Relaxed structures: GeSi3

Films of GeSi3 with (110) faces were cut to different thicknesses. Hydrogen caps every broken bond. Indices refer to the conventional cell of the ordered crystal (Pmma). On the cubic axes of the simpler crystal in which Si and Ge aren't told apart, (110) is of the type {100}. The in-plane lattice was held at the bulk's, and all atoms relaxed.

GeSi3 (Pmma), relaxed in r2SCAN (VASP):
{"group": "Pmma", "cell": {"a": 3.884, "b": 3.884, "c": 10.973}, "sites": [["Ge", "2e", 0.25, 0, 0.3115], ["Si", "2e", 0.25, 0, 0.816], ["Si", "2f", 0.25, 0.5, 0.4391], ["Si", "2f", 0.25, 0.5, 0.9384]]}

GeSi3 (Pmma), relaxed in PBEsol (GPAW):
{"group": "Pmma", "cell": {"a": 3.889, "b": 3.889, "c": 10.981}, "sites": [["Ge", "2e", 0.25, 0, 0.3113], ["Si", "2e", 0.25, 0, 0.8165], ["Si", "2f", 0.25, 0.5, 0.4392], ["Si", "2f", 0.25, 0.5, 0.9386]]}

GeSi3 (Pmma), relaxed in LDA (SIESTA):
{"group": "Pmma", "cell": {"a": 3.878, "b": 3.878, "c": 10.945}, "sites": [["Ge", "2e", 0.25, 0, 0.3114], ["Si", "2e", 0.25, 0, 0.8163], ["Si", "2f", 0.25, 0.5, 0.4392], ["Si", "2f", 0.25, 0.5, 0.9385]]}

The (110) surface of GeSi3 (Pmma), 4.1 Å film, hydrogen-capped, relaxed in r2SCAN (VASP):
28
Lattice="10.9726 0 0 0 5.4929 0 0 0 17.539" pbc="T T F"
H 6.738 0.447 6.116
H 1.195 0.514 6.112
H 3.959 3.227 6.063
H 9.48 3.259 6.115
H 5.266 1.901 7.228
H 10.721 1.932 7.302
H 8.036 4.707 7.279
H 2.504 4.75 7.264
Si 0.831 0.93 7.488
Si 6.337 0.907 7.467
Ge 3.588 3.681 7.474
Si 9.102 3.694 7.481
Si 2.424 2.06 8.77
Ge 7.963 2.06 8.77
Si 5.237 4.806 8.77
Si 10.705 4.806 8.77
Ge 3.588 0.439 10.066
Si 9.102 0.425 10.058
Si 0.831 3.19 10.051
Si 6.337 3.213 10.072
H 10.721 2.188 10.237
H 5.266 2.219 10.311
H 2.504 4.863 10.275
H 8.036 4.906 10.26
H 9.48 0.861 11.424
H 1.195 3.606 11.427
H 6.738 3.673 11.423
H 3.959 0.893 11.476

The (110) surface of GeSi3 (Pmma), 4.1 Å film, hydrogen-capped, relaxed in PBEsol (GPAW):
28
Lattice="10.9812 0 0 0 5.5002 0 0 0 17.539" pbc="T T F"
H 3.947 3.263 6.03
H 6.731 0.469 6.092
H 1.177 0.551 6.089
H 9.478 3.296 6.092
H 5.254 1.938 7.27
H 2.479 4.804 7.32
H 8.031 4.752 7.329
H 10.716 1.976 7.36
Si 6.355 0.925 7.473
Si 0.845 0.951 7.498
Ge 3.601 3.709 7.478
Si 9.127 3.721 7.488
Si 2.46 2.063 8.77
Ge 8.004 2.063 8.77
Si 5.275 4.813 8.77
Si 10.749 4.813 8.77
Si 0.845 3.174 10.041
Ge 3.601 0.416 10.061
Si 9.127 0.405 10.051
Si 6.355 3.201 10.066
H 10.716 2.149 10.179
H 2.479 4.822 10.219
H 8.031 4.873 10.21
H 5.254 2.188 10.269
H 9.478 0.829 11.447
H 6.731 3.656 11.447
H 3.947 0.863 11.509
H 1.177 3.575 11.45

The (110) surface of GeSi3 (Pmma), 4.1 Å film, hydrogen-capped, relaxed in LDA (SIESTA):
28
Lattice="10.9448 0 0 0 5.4838 0 0 0 17.539" pbc="T T F"
H 3.95 3.238 6.041
H 1.18 0.541 6.082
H 6.701 0.477 6.085
H 9.447 3.279 6.081
H 5.226 1.963 7.308
H 2.467 4.787 7.309
H 7.983 4.751 7.338
H 10.673 1.992 7.368
Si 6.336 0.932 7.485
Si 0.849 0.953 7.504
Ge 3.593 3.702 7.478
Si 9.097 3.712 7.492
Si 2.465 2.057 8.77
Ge 7.989 2.057 8.77
Si 5.259 4.798 8.77
Si 10.718 4.798 8.77
Si 9.097 0.401 10.047
Si 0.849 3.16 10.035
Ge 3.593 0.411 10.061
Si 6.336 3.182 10.054
H 10.673 2.121 10.171
H 5.226 2.15 10.231
H 2.467 4.81 10.23
H 7.983 4.846 10.201
H 9.447 0.834 11.458
H 3.95 0.875 11.498
H 1.18 3.572 11.457
H 6.701 3.636 11.454

The (110) surface of GeSi3 (Pmma), 6.9 Å film, hydrogen-capped, relaxed in r2SCAN (VASP):
36
Lattice="10.9726 0 0 0 5.4929 0 0 0 20.2893" pbc="T T F"
H 6.667 0.429 6.107
H 1.107 0.524 6.133
H 3.891 3.22 6.059
H 9.429 3.271 6.125
H 5.182 1.878 7.211
H 2.427 4.757 7.234
H 10.634 1.934 7.334
H 7.972 4.718 7.274
Si 0.719 0.904 7.514
Si 6.229 0.86 7.457
Ge 3.472 3.656 7.462
Si 9.002 3.674 7.488
Si 2.324 2.042 8.778
Ge 7.847 2.025 8.758
Si 5.123 4.766 8.767
Si 10.594 4.777 8.797
Ge 3.756 0.687 10.145
Si 9.262 0.687 10.145
Si 1.003 3.433 10.145
Si 6.477 3.433 10.145
Si 5.123 2.101 11.523
Si 10.594 2.09 11.493
Si 2.324 4.825 11.511
Ge 7.847 4.842 11.531
Si 0.719 0.469 12.775
Si 6.229 0.514 12.833
Ge 3.472 3.21 12.827
Si 9.002 3.193 12.801
H 7.972 2.148 13.016
H 10.634 4.932 12.955
H 2.427 2.109 13.055
H 5.182 4.988 13.078
H 1.107 0.85 14.156
H 6.667 0.945 14.182
H 3.891 3.647 14.23
H 9.429 3.596 14.164

The (110) surface of GeSi3 (Pmma), 6.9 Å film, hydrogen-capped, relaxed in PBEsol (GPAW):
36
Lattice="10.9812 0 0 0 5.5002 0 0 0 20.2893" pbc="T T F"
H 3.873 3.258 6.027
H 6.666 0.449 6.08
H 1.086 0.563 6.111
H 9.426 3.309 6.102
H 5.167 1.91 7.243
H 2.392 4.811 7.292
H 7.958 4.76 7.322
H 10.621 1.975 7.392
Si 0.72 0.918 7.525
Si 6.238 0.867 7.458
Ge 3.469 3.678 7.469
Si 9.014 3.691 7.496
Si 2.346 2.036 8.781
Ge 7.875 2.018 8.759
Si 5.151 4.763 8.764
Si 10.625 4.774 8.798
Ge 3.793 0.688 10.145
Si 9.303 0.688 10.145
Si 1.034 3.438 10.145
Si 6.51 3.438 10.145
Si 5.151 2.113 11.526
Si 10.625 2.101 11.491
Si 2.346 4.84 11.508
Ge 7.875 4.858 11.53
Si 0.72 0.458 12.764
Si 6.238 0.508 12.831
Ge 3.469 3.198 12.82
Si 9.014 3.185 12.793
H 10.621 4.9 12.897
H 2.392 2.065 12.997
H 7.958 2.116 12.967
H 5.167 4.966 13.046
H 1.086 0.812 14.179
H 6.666 0.926 14.209
H 9.426 3.566 14.187
H 3.873 3.618 14.262

The (110) surface of GeSi3 (Pmma), 6.9 Å film, hydrogen-capped, relaxed in LDA (SIESTA):
36
Lattice="10.9448 0 0 0 5.4838 0 0 0 20.2893" pbc="T T F"
H 3.875 3.232 6.044
H 6.645 0.464 6.079
H 1.1 0.551 6.107
H 9.394 3.286 6.1
H 5.136 1.933 7.283
H 2.381 4.794 7.288
H 7.906 4.754 7.328
H 10.578 1.986 7.393
Si 0.722 0.914 7.532
Si 6.215 0.873 7.475
Ge 3.459 3.665 7.476
Si 8.978 3.678 7.505
Si 2.343 2.029 8.787
Ge 7.853 2.01 8.769
Si 5.134 4.747 8.768
Si 10.591 4.758 8.8
Ge 3.786 0.686 10.145
Si 9.279 0.686 10.145
Si 1.034 3.428 10.145
Si 6.493 3.428 10.145
Si 5.134 2.108 11.521
Si 10.591 2.097 11.49
Si 2.343 4.826 11.503
Ge 7.853 4.846 11.521
Si 0.722 0.458 12.757
Si 6.215 0.499 12.814
Ge 3.459 3.19 12.814
Si 8.978 3.177 12.784
H 10.578 4.869 12.897
H 2.381 2.061 13.001
H 7.906 2.101 12.961
H 5.136 4.922 13.007
H 1.1 0.82 14.182
H 6.645 0.908 14.211
H 3.875 3.623 14.246
H 9.394 3.569 14.19
